Relaxed structures: InTe

In InTe, one In atom in 16 was replaced by Ru, Ta or W. All runs used one cell of 32 atoms, in which the atoms and the lattice relaxed.

InTe (Fm-3m), relaxed in r2SCAN+SOC:
{"group": "Fm-3m", "cell": {"a": 6.231}, "sites": [["In", "4a", 0, 0, 0], ["Te", "4b", 0, 0, 0.5]]}

Ru substituting for In in InTe (Fm-3m), 1 in 16, relaxed in r2SCAN:
{"group": "Im-3m", "cell": {"a": 12.385}, "sites": [["In", "6b", 0, 0, 0.5], ["In", "24h", 0, 0.2487, 0.2487], ["Ru", "2a", 0, 0, 0], ["Te", "8c", 0.25, 0.25, 0.25], ["Te", "12d", 0, 0.25, 0.5], ["Te", "12e", 0, 0, 0.2206]]}

Ru substituting for In in InTe (Fm-3m), 1 in 16, relaxed in PBEsol:
{"group": "Im-3m", "cell": {"a": 12.245}, "sites": [["In", "6b", 0, 0, 0.5], ["In", "24h", 0, 0.2489, 0.2489], ["Ru", "2a", 0, 0, 0], ["Te", "8c", 0.25, 0.25, 0.25], ["Te", "12d", 0, 0.25, 0.5], ["Te", "12e", 0, 0, 0.2199]]}

Ru substituting for In in InTe (Fm-3m), 1 in 16, relaxed in r2SCAN+SOC:
{"group": "Im-3m", "cell": {"a": 12.391}, "sites": [["In", "6b", 0, 0, 0.5], ["In", "24h", 0, 0.2488, 0.2488], ["Ru", "2a", 0, 0, 0], ["Te", "8c", 0.25, 0.25, 0.25], ["Te", "12d", 0, 0.25, 0.5], ["Te", "12e", 0, 0, 0.2205]]}

Ru substituting for In in InTe (Fm-3m), 1 in 16, relaxed in HSE06:
{"group": "Im-3m", "cell": {"a": 12.35}, "sites": [["In", "6b", 0, 0, 0.5], ["In", "24h", 0, 0.2486, 0.2486], ["Ru", "2a", 0, 0, 0], ["Te", "8c", 0.25, 0.25, 0.25], ["Te", "12d", 0, 0.25, 0.5], ["Te", "12e", 0, 0, 0.2192]]}

Ta substituting for In in InTe (Fm-3m), 1 in 16, relaxed in r2SCAN:
{"group": "Im-3m", "cell": {"a": 12.481}, "sites": [["In", "6b", 0, 0, 0.5], ["In", "24h", 0, 0.2506, 0.2506], ["Ta", "2a", 0, 0, 0], ["Te", "8c", 0.25, 0.25, 0.25], ["Te", "12d", 0, 0.25, 0.5], ["Te", "12e", 0, 0, 0.2257]]}

Ta substituting for In in InTe (Fm-3m), 1 in 16, relaxed in PBEsol:
{"group": "Im-3m", "cell": {"a": 12.329}, "sites": [["In", "6b", 0, 0, 0.5], ["In", "24h", 0, 0.2505, 0.2505], ["Ta", "2a", 0, 0, 0], ["Te", "8c", 0.25, 0.25, 0.25], ["Te", "12d", 0, 0.25, 0.5], ["Te", "12e", 0, 0, 0.2264]]}

Ta substituting for In in InTe (Fm-3m), 1 in 16, relaxed in r2SCAN+SOC:
{"group": "Im-3m", "cell": {"a": 12.486}, "sites": [["In", "6b", 0, 0, 0.5], ["In", "24h", 0, 0.2507, 0.2507], ["Ta", "2a", 0, 0, 0], ["Te", "8c", 0.25, 0.25, 0.25], ["Te", "12d", 0, 0.25, 0.5], ["Te", "12e", 0, 0, 0.2256]]}

Ta substituting for In in InTe (Fm-3m), 1 in 16, relaxed in HSE06:
{"group": "Im-3m", "cell": {"a": 12.457}, "sites": [["In", "6b", 0, 0, 0.5], ["In", "24h", 0, 0.2506, 0.2506], ["Ta", "2a", 0, 0, 0], ["Te", "8c", 0.25, 0.25, 0.25], ["Te", "12d", 0, 0.25, 0.5], ["Te", "12e", 0, 0, 0.2245]]}

W substituting for In in InTe (Fm-3m), 1 in 16, relaxed in r2SCAN:
{"group": "Im-3m", "cell": {"a": 12.455}, "sites": [["In", "6b", 0, 0, 0.5], ["In", "24h", 0, 0.2496, 0.2496], ["Te", "8c", 0.25, 0.25, 0.25], ["Te", "12d", 0, 0.25, 0.5], ["Te", "12e", 0, 0, 0.2213], ["W", "2a", 0, 0, 0]]}

W substituting for In in InTe (Fm-3m), 1 in 16, relaxed in PBEsol:
{"group": "Im-3m", "cell": {"a": 12.306}, "sites": [["In", "6b", 0, 0, 0.5], ["In", "24h", 0, 0.2497, 0.2497], ["Te", "8c", 0.25, 0.25, 0.25], ["Te", "12d", 0, 0.25, 0.5], ["Te", "12e", 0, 0, 0.2221], ["W", "2a", 0, 0, 0]]}

W substituting for In in InTe (Fm-3m), 1 in 16, relaxed in r2SCAN+SOC:
{"group": "Im-3m", "cell": {"a": 12.46}, "sites": [["In", "6b", 0, 0, 0.5], ["In", "24h", 0, 0.2497, 0.2497], ["Te", "8c", 0.25, 0.25, 0.25], ["Te", "12d", 0, 0.25, 0.5], ["Te", "12e", 0, 0, 0.2214], ["W", "2a", 0, 0, 0]]}

W substituting for In in InTe (Fm-3m), 1 in 16, relaxed in HSE06:
{"group": "Im-3m", "cell": {"a": 12.428}, "sites": [["In", "6b", 0, 0, 0.5], ["In", "24h", 0, 0.2493, 0.2493], ["Te", "8c", 0.25, 0.25, 0.25], ["Te", "12d", 0, 0.25, 0.5], ["Te", "12e", 0, 0, 0.2198], ["W", "2a", 0, 0, 0]]}
